SbAs3S4Te2 (Cm)

This crystal was modelled from SbGa3S4Te2 (Cm; itself made from Ga2S2Te by substitution) by replacing Ga by As.

Method
VASP relaxed the cell in HSE06, with PBE PAW potentials (S, As, Sb_GW, Te_GW), a 450 eV cutoff, Gaussian smearing of 0.02 eV, 25% exact exchange screened at 0.2 1/Å, and energies, forces and stresses corrected to twice the k-points along each axis by r2SCAN's change. A copy was also relaxed with r2SCAN (VASP).

Computing times, on virtual CPUs of a shared Intel Xeon server
Method | k-points | One run
HSE06 (VASP) | 2×2×2 | 4.2 min on 6 CPUs
r2SCAN (VASP) | 5×5×5 | 3.5 min on 6 CPUs
mBJ (VASP) | 5×5×5 | 41 min on 2 CPUs
M08-HX (VASP) | 3×3×3 | 9.4 min on 16 CPUs
One run is the wall time to compute the 10-atom cell from scratch, at fixed geometry with those k-points, plus any analysis of its bands, orbitals and charges, which differs between methods. Semilocal runs correct the energies, forces and stresses of HSE06 (VASP) for a coarse k-mesh, and a single run's time leaves them out.

An atom moved by 0.9 Å as the cell relaxed, so its bonds may not be those that it was built with. The cell's proportions changed by 27% as it relaxed. A machine-learned potential finds that this structure, once disturbed, distorts and gains at least 39 meV per atom. Spin-orbit coupling is left out of the properties listed below, though the crystal holds Sb and Te. The formation energy's elemental references include the S8 molecule. The HSE06 k-mesh is coarse, which can put its gap about 0.05 eV off.

Structure
The crystal is monoclinic (Cm). Its primitive cell in JSON:
{"lattice_angstrom": [[6.0801, -3.7997, 0.0931], [6.0801, 3.7997, 0.0931], [-3.7908, 0.0, 7.1155]], "species": ["S", "S", "S", "S", "As", "As", "As", "Sb", "Te", "Te"], "fractional": [[0.362, 0.8973, 0.644], [0.8549, 0.8549, 0.9326], [0.8082, 0.8082, 0.5051], [0.8973, 0.362, 0.644], [0.0795, 0.0795, 0.4422], [0.6206, 0.0439, 0.7187], [0.0439, 0.6206, 0.7187], [0.1936, 0.1936, 0.989], [0.4305, 0.4305, 0.0881], [0.2762, 0.2762, 0.3845]]}

Stability
At 0 K, the machine-learned potential PET-MAD-S 1.6 finds it unstable against strain.

Properties
Property | HSE06 | r2SCAN
Band gap (eV) | 1.09 | 0.63
Formation energy (eV/atom) | −0.003 | −0.026
Volume per atom (Å³) | 33.15 | 31.67
Harmonic-mean electron mass (m_e) | 0.788 | n/a

M08-HX typically makes a semiconductor's gap 2.1 eV too wide. The hybrid M08-HX in the program VASP disagrees on the band gap, giving 3.17 eV. PBEsol in the program VASP disagrees on the volume per atom, giving 28.27 Å³.